Relaxed structures: Sc3AlN4

The Al and Sc atoms of Sc3AlN4 were arranged in different patterns on the sites that they share. All patterns used one cell of 16 atoms with 8 of these sites, and the atoms and the lattice relaxed.

Sc3AlN4 (P21/m), relaxed in r2SCAN (VASP):
{"group": "P2_1/m", "cell": {"a": 5.402, "b": 3.113, "c": 10.316, "beta": 99.69}, "sites": [["Al", "2e", 0.3786, 0.25, 0.8801], ["N", "2e", 0.0059, 0.25, 0.7571], ["N", "2e", 0.2519, 0.25, 0.4995], ["N", "2e", 0.2703, 0.75, 0.9951], ["N", "2e", 0.4938, 0.75, 0.7607], ["Sc", "2e", 0.1265, 0.75, 0.6297], ["Sc", "2e", 0.1296, 0.25, 0.1202], ["Sc", "2e", 0.3766, 0.75, 0.3709]]}
